Computed properties of Pt5Zn (P4/mmm)

This crystal was built from Pt5Pd (P4/mmm) by replacing Pd by Zn.

We optimised the atoms and lattice with plane-wave r2SCAN in our DFT code, keeping the symmetry. For comparison we relaxed it with PBEsol (our DFT code).

Computing times, on virtual CPUs of a shared AMD EPYC server
Method | k-points | One run
r2SCAN (our DFT code) | 14×14×3 | 31 s on 1 CPU
PBEsol (our DFT code) | 14×14×3 | 30 s on 1 CPU
LAK (VASP) | 14×14×3 | not given
MS1 (VASP) | 14×14×3 | not given
HSE06 (our DFT code) | 11×11×3 | 35 s on 4 CPUs
HSEsol (our DFT code) | 11×11×3 | 37 s on 4 CPUs
One run is the wall time to compute the 6-atom cell from scratch, at fixed geometry with those k-points, plus any analysis of its bands, orbitals and charges, which differs between methods.

The plasma energy is the unscreened one, from the bands' slopes on the Fermi surface, which was sampled on a fine grid of its own, and not on the k-mesh. It is not the plasmon's energy, which is shifted by transitions between bands. Among metals that have been measured, Drude fits to optical data mostly come within 10% of such values for simple and noble metals. They are up to about 40% lower for transition metals and their compounds, and lower still for strongly correlated ones. The mean over directions is a root mean square, and can be far from the value in any one direction: here the values in the basal plane and along c differ by a factor of up to 1.5. Spin-orbit coupling can matter with Pt: in tests on metals with 5d elements, it lowered the plasma energy by 5% typically and 17% at most. The resistivity is only the part that phonons cause in a perfect, ordered crystal, by the Boltzmann equation with harmonic phonons and no thermal expansion. In tests, half of 74 compounds measured 1.1 to 2 times r2SCAN's value, or 1.2 to 2.1 times PBEsol's, in part from their defects. A quarter measured more, carbides often several times as much, and a few about a third less than was computed. Spin-orbit coupling is left out, and can matter with Pt: in tests with Ta, W, Re, Ir and Pt, leaving it out put the resistivity 4 to 36% low. The mean over directions is the inverse of the mean conductivity, and is near a polycrystal's value.

The crystal is tetragonal (P4/mmm). Its primitive cell in POSCAR format:
Pt5Zn
1.0
2.775 0 0
0 2.775 0
0 0 11.6276
Zn Pt
1 5
Direct
0 0 0
0.5 0.5 0.5
0 0 0.3298
0 0 0.6702
0.5 0.5 0.1547
0.5 0.5 0.8453

At 0 K, r2SCAN finds no imaginary vibration in a supercell of 300 atoms.

Property | r2SCAN | PBEsol
Formation energy (eV/atom) | −0.210 | −0.185
Volume per atom (Å³) | 14.92 | 14.69
Resistivity from phonons at 300 K (mean over directions), in μΩ cm | 17.4 | 15.6
Drude plasma energy (mean over directions), in eV | 6.56 | 6.42

It has no band gap in r2SCAN, and the states at the Fermi level are mainly Pt d. It has none in HSE06 or HSEsol either.